Relaxed structures: YScPd2

The outermost plane of Pd on both faces of a (110) film of YScPd2 was replaced by Ni, Cu or Pt. The film has 12 atoms in its cell. They relaxed, at the in-plane lattice that an earlier step gave it.

A (110) film of YScPd2, about 7 Å thick, relaxed in PBEsol (GPAW):
12
Lattice="6.867 0 0 0 4.7075 0 0 0 17.7397" pbc="T T F"
Y 0 2.354 6.38
Sc 3.433 2.354 6.605
Pd 1.861 0 6.723
Pd 5.006 0 6.723
Y 0 0 8.87
Sc 3.433 0 8.87
Pd 1.818 2.354 8.87
Pd 5.049 2.354 8.87
Pd 1.861 0 11.017
Pd 5.006 0 11.017
Sc 3.433 2.354 11.135
Y 0 2.354 11.36

A (110) film of YScPd2, about 7 Å thick, with Ni for the outermost Pd, relaxed in PBEsol (GPAW):
12
Lattice="6.867 0 0 0 4.7075 0 0 0 17.9816" pbc="T T F"
Y 0 2.354 6.576
Sc 3.433 2.354 6.788
Ni 1.922 0 6.986
Ni 4.945 0 6.986
Y 0 0 8.991
Sc 3.433 0 8.991
Pd 1.779 2.354 8.991
Pd 5.088 2.354 8.991
Ni 1.922 0 10.996
Ni 4.945 0 10.996
Sc 3.433 2.354 11.193
Y 0 2.354 11.406

A (110) film of YScPd2, about 7 Å thick, with Cu for the outermost Pd, relaxed in PBEsol (GPAW):
12
Lattice="6.867 0 0 0 4.7075 0 0 0 17.9816" pbc="T T F"
Y 0 2.354 6.531
Sc 3.433 2.354 6.751
Cu 1.889 0 6.873
Cu 4.977 0 6.873
Y 0 0 8.991
Sc 3.433 0 8.991
Pd 1.815 2.354 8.991
Pd 5.052 2.354 8.991
Cu 1.889 0 11.108
Cu 4.977 0 11.108
Sc 3.433 2.354 11.23
Y 0 2.354 11.45

A (110) film of YScPd2, about 7 Å thick, with Pt for the outermost Pd, relaxed in PBEsol (GPAW):
12
Lattice="6.867 0 0 0 4.7075 0 0 0 17.9816" pbc="T T F"
Y 0 2.354 6.493
Sc 3.433 2.354 6.684
Pt 1.858 0 6.853
Pt 5.009 0 6.853
Y 0 0 8.991
Sc 3.433 0 8.991
Pd 1.833 2.354 8.991
Pd 5.034 2.354 8.991
Pt 1.858 0 11.128
Pt 5.009 0 11.128
Sc 3.433 2.354 11.298
Y 0 2.354 11.489
